Relaxed structures: GeSi8C3

One point defect at a time was put into GeSi8C3: C vacancy (site 2 of 3); Ge-on-Si antisite (site 5 of 8); Si vacancy (site 6 of 8). The perfect cell has 36 atoms. Its lattice was held, and the atoms relaxed.

GeSi8C3 (P3m1), relaxed in PBEsol (GPAW):
{"group": "P3m1", "cell": {"a": 3.392, "c": 17.817}, "sites": [["C", "1a", 0, 0, 0.4786], ["C", "1a", 0, 0, 0.8083], ["C", "1c", "2/3", "1/3", 0.194], ["Ge", "1a", 0, 0, 0.3658], ["Si", "1a", 0, 0, 0.0323], ["Si", "1a", 0, 0, 0.1635], ["Si", "1a", 0, 0, 0.7008], ["Si", "1c", "2/3", "1/3", 0.3005], ["Si", "1c", "2/3", "1/3", 0.5078], ["Si", "1c", "2/3", "1/3", 0.6392], ["Si", "1c", "2/3", "1/3", 0.8387], ["Si", "1c", "2/3", "1/3", 0.9705]]}

A neutral C vacancy (site 2 of 3) in GeSi8C3 (P3m1), 36-atom cell, relaxed in PBEsol (GPAW):
{"group": "P31m", "cell": {"a": 5.875, "c": 17.817}, "sites": [["C", "1a", 0, 0, 0.8031], ["C", "2b", "1/3", "2/3", 0.4708], ["C", "2b", "1/3", "2/3", 0.8068], ["C", "3c", 0, 0.3287, 0.1953], ["Ge", "1a", 0, 0, 0.4477], ["Ge", "2b", "1/3", "2/3", 0.357], ["Si", "1a", 0, 0, 0.0284], ["Si", "1a", 0, 0, 0.1601], ["Si", "1a", 0, 0, 0.6936], ["Si", "2b", "1/3", "2/3", 0.0336], ["Si", "2b", "1/3", "2/3", 0.1678], ["Si", "2b", "1/3", "2/3", 0.6997], ["Si", "3c", 0, 0.2457, 0.3022], ["Si", "3c", 0, 0.333, 0.8366], ["Si", "3c", 0, 0.3379, 0.9691], ["Si", "3c", 0, 0.3418, 0.6344], ["Si", "3c", 0, 0.3726, 0.5016]]}

A neutral Ge-on-Si antisite (site 5 of 8) in GeSi8C3 (P3m1), 36-atom cell, relaxed in PBEsol (GPAW):
{"group": "P31m", "cell": {"a": 5.875, "c": 17.817}, "sites": [["C", "1a", 0, 0, 0.195], ["C", "2b", "1/3", "2/3", 0.193], ["C", "3c", 0, 0.6493, 0.4773], ["C", "3c", 0, 0.6652, 0.8089], ["Ge", "1a", 0, 0, 0.5095], ["Ge", "3c", 0, 0.6635, 0.3652], ["Si", "1a", 0, 0, 0.3018], ["Si", "1a", 0, 0, 0.6433], ["Si", "1a", 0, 0, 0.8383], ["Si", "1a", 0, 0, 0.9698], ["Si", "2b", "1/3", "2/3", 0.2991], ["Si", "2b", "1/3", "2/3", 0.5072], ["Si", "2b", "1/3", "2/3", 0.6389], ["Si", "2b", "1/3", "2/3", 0.8395], ["Si", "2b", "1/3", "2/3", 0.9711], ["Si", "3c", 0, 0.663, 0.7015], ["Si", "3c", 0, 0.6674, 0.1632], ["Si", "3c", 0, 0.6682, 0.0322]]}

A neutral Si vacancy (site 6 of 8) in GeSi8C3 (P3m1), 36-atom cell, relaxed in PBEsol (GPAW):
{"group": "P31m", "cell": {"a": 5.875, "c": 17.817}, "sites": [["C", "1a", 0, 0, 0.1917], ["C", "2b", "1/3", "2/3", 0.1981], ["C", "3c", 0, 0.666, 0.8077], ["C", "3c", 0, 0.6704, 0.4755], ["Ge", "3c", 0, 0.7349, 0.3607], ["Si", "1a", 0, 0, 0.5086], ["Si", "1a", 0, 0, 0.6403], ["Si", "1a", 0, 0, 0.8395], ["Si", "1a", 0, 0, 0.9729], ["Si", "2b", "1/3", "2/3", 0.3051], ["Si", "2b", "1/3", "2/3", 0.5018], ["Si", "2b", "1/3", "2/3", 0.6362], ["Si", "2b", "1/3", "2/3", 0.8388], ["Si", "2b", "1/3", "2/3", 0.9707], ["Si", "3c", 0, 0.663, 0.0351], ["Si", "3c", 0, 0.6633, 0.7], ["Si", "3c", 0, 0.6773, 0.1692]]}
